Crystal record: In4GaN4Sb (R3m)

This crystal was built from In4GaP4Sb (R3m; itself made from InP by substitution) by replacing P by N.

Our DFT code relaxed the cell in r2SCAN, with our DFT code's soft PAW datasets, plane waves to 500 eV, Gaussian smearing of 0.1 eV. A copy was also relaxed with the hybrid HSE06 (our DFT code).

Computing times, on virtual CPUs of a shared AMD EPYC server
Method | k-points | One run
r2SCAN (our DFT code) | 9×9×9 | 3.5 min on 1 CPU
mTASK (VASP) | 9×9×9 | not given
r2SCAN+D3(BJ) (our DFT code) | 9×9×9 | 2.4 min on 1 CPU
HSE06 (our DFT code) | 9×9×9 | 2.5 min on 16 CPUs
One run is the wall time to compute the 10-atom cell from scratch, at fixed geometry with those k-points, plus any analysis of its bands, orbitals and charges, which differs between methods.

An atom moved by 1.1 Å as the cell relaxed, so its bonds may not be those that it was built with. The cell's proportions changed by 24% as it relaxed. A machine-learned potential finds that this structure, once disturbed, distorts and gains at least 17 meV per atom. HSE06 tends to make a metal's bands too wide and its moments too large, so a GGA is often nearer to measurement. The density of states is a broadened average over interpolated bands, and can be 20% or more from the value at the Fermi level itself.

Formation energy (eV/atom): r2SCAN gives −0.062, HSE06 gives 0.064
Volume per atom (Å³): r2SCAN gives 18.04, HSE06 gives 17.87
Density of states at E_F (states/eV per atom): r2SCAN gives 0.11, HSE06 gives 0.09
Highest phonon at Γ (cm⁻¹): r2SCAN gives 683

It has no band gap in r2SCAN, and the states at the Fermi level are mainly In p, Sb p and In s. It has none in HSE06 either. With 12×12×12 k-points in place of 9×9×9, r2SCAN gives a density of states at E_F of 0.14 states/eV per atom. The tight-binding model GFN1-xTB has no result, as it failed a test of convergence.

At 0 K, r2SCAN finds no imaginary vibration at the zone centre, though the machine-learned potential SevenNet-l3i5 finds almost no stiffness against one strain.

The crystal is trigonal (R3m). Its primitive cell in JSON:
{"lattice_angstrom": [[-3.4047, 0.0, 0.0], [1.7023, -2.9485, 0.0], [1.7023, 0.9828, 17.9697]], "species": ["N", "N", "N", "N", "Ga", "In", "In", "In", "In", "Sb"], "fractional": [[0.1203, 0.0601, 0.1804], [0.8799, 0.4399, 0.3198], [0.6558, 0.8279, 0.4836], [0.3431, 0.6715, 0.0146], [0.8087, 0.4043, 0.213], [0.0397, 0.0198, 0.0595], [0.5764, 0.7882, 0.3646], [0.3538, 0.1769, 0.5307], [0.2624, 0.6312, 0.8936], [0.4601, 0.2301, 0.6902]]}